V5S2Se4Te4 (P3m1)

V5S2Se4Te4 was modelled from Pt5S2Se4Te4 (P3m1; itself made from PtSe2 by substitution) by replacing Pt by Sn, then replacing Sn by V.

Structure relaxed by rev-vdW-DF2 in the program VASP.

Computing times, on virtual CPUs of a shared AMD EPYC server
Method | k-points | One run
rev-vdW-DF2 (VASP) | 10×10×1 | not given
PBEsol+DMFT (w2dynamics) | 12×12×1 | 15 min on 16 CPUs
One run is the wall time to compute the 15-atom cell from scratch, at fixed geometry with those k-points, plus any analysis of its bands, orbitals and charges, which differs between methods. DMFT's k-points and times are for primitive cells, which can have fewer atoms, and one run covers its bands and all the iterations of its loop.

The formation energy's elemental references include the S8 molecule. The density of states is a broadened average over interpolated bands, and can be 20% or more from the value at the Fermi level itself. Bulk V5S2Se4Te4 was computed with parallel spins. At its relaxed geometry under rev-vdW-DF2, one antiparallel start ends within 15 meV per magnetic atom, so the true order is left open.

Formation energy (eV/atom): rev-vdW-DF2 gives −0.598
Spin moment per atom (μB): rev-vdW-DF2 gives 0.26
Volume per atom (Å³): rev-vdW-DF2 gives 21.36
Density of states within 0.4 eV of E_F (states/eV per atom): rev-vdW-DF2 gives 0.78

It has no band gap in rev-vdW-DF2, and the states at the Fermi level are mainly V d. The hybrid HSE06 in the program VASP has no result, as it failed a test of convergence. Dynamical mean-field theory (PBEsol+DMFT in w2dynamics; U = 4.9 eV and J = 0.64 eV on V d; a static U of 3 eV on S p and 3 eV on Se p and 2 eV on Te p) describes the paramagnet at 600 K. Such results depend on U and J, and some true Mott insulators stay metals. The paramagnet is a Fermi liquid. It has a mass enhancement of 1.8 and unscreened d moments of up to 0.9 μB.

The crystal is trigonal (P3m1). Its primitive cell in extended XYZ format, in Å:
15
Lattice="3.4233 0 0 -1.7116 2.9646 0 0 0 31.5738" pbc="T T T"
S 0 0 10.894
S 1.712 0.988 20.211
Se 0 0 4.978
Se 1.712 0.988 2.09
Se 1.712 0.988 8.049
Se 0 0 17.316
Te 1.712 0.988 14.024
Te 0 0 23.189
Te 0 0 30.346
Te 1.712 0.988 26.774
V 0 1.976 0.611
V 0 1.976 6.514
V 0 1.976 12.143
V 0 1.976 18.897
V 0 1.976 24.98